Relaxed structures: Co4Al3Si

Biaxial strain was applied to Co4Al3Si in the (0001) plane. Positive strain is tensile. Indices refer to the conventional cell of the ordered crystal (R3). The atoms and the rest of the lattice relaxed, so that the only stress is the imposed one.

Co4Al3Si (R3), spin-polarized, relaxed in PBE (GPAW):
{"group": "R3", "cell": {"a": 6.505, "c": 7.783}, "sites": [["Al", "9b", 0.1074, 0.7087, 0.0504], ["Co", "3a", 0, 0, 0.1357], ["Co", "9b", 0.0278, 0.2615, 0.6237], ["Si", "3a", 0, 0, 0.8421]]}

Co4Al3Si (R3), -0.8% biaxial strain in the (0001) plane, spin-polarized, relaxed in PBE (GPAW):
{"group": "R3", "cell": {"a": 6.452, "c": 7.824}, "sites": [["Al", "9b", 0.1076, 0.7086, 0.0506], ["Co", "3a", 0, 0, 0.1359], ["Co", "9b", 0.0282, 0.2611, 0.6232], ["Si", "3a", 0, 0, 0.8426]]}

Co4Al3Si (R3), +0.8% biaxial strain in the (0001) plane, spin-polarized, relaxed in PBE (GPAW):
{"group": "R3", "cell": {"a": 6.557, "c": 7.743}, "sites": [["Al", "9b", 0.1073, 0.7088, 0.0501], ["Co", "3a", 0, 0, 0.1356], ["Co", "9b", 0.0273, 0.2618, 0.6242], ["Si", "3a", 0, 0, 0.8415]]}

Co4Al3Si (R3), +1.6% biaxial strain in the (0001) plane, spin-polarized, relaxed in PBE (GPAW):
{"group": "R3", "cell": {"a": 6.609, "c": 7.704}, "sites": [["Al", "9b", 0.1072, 0.7089, 0.0498], ["Co", "3a", 0, 0, 0.1355], ["Co", "9b", 0.0269, 0.2622, 0.6247], ["Si", "3a", 0, 0, 0.8408]]}

Co4Al3Si (R3), +1.6% biaxial strain in the (0001) plane, other dimensions held, spin-polarized, relaxed in PBE (GPAW):
{"group": "R3", "cell": {"a": 6.609, "c": 7.783}, "sites": [["Al", "9b", 0.1075, 0.7089, 0.0501], ["Co", "3a", 0, 0, 0.1348], ["Co", "9b", 0.0268, 0.2614, 0.6246], ["Si", "3a", 0, 0, 0.8412]]}
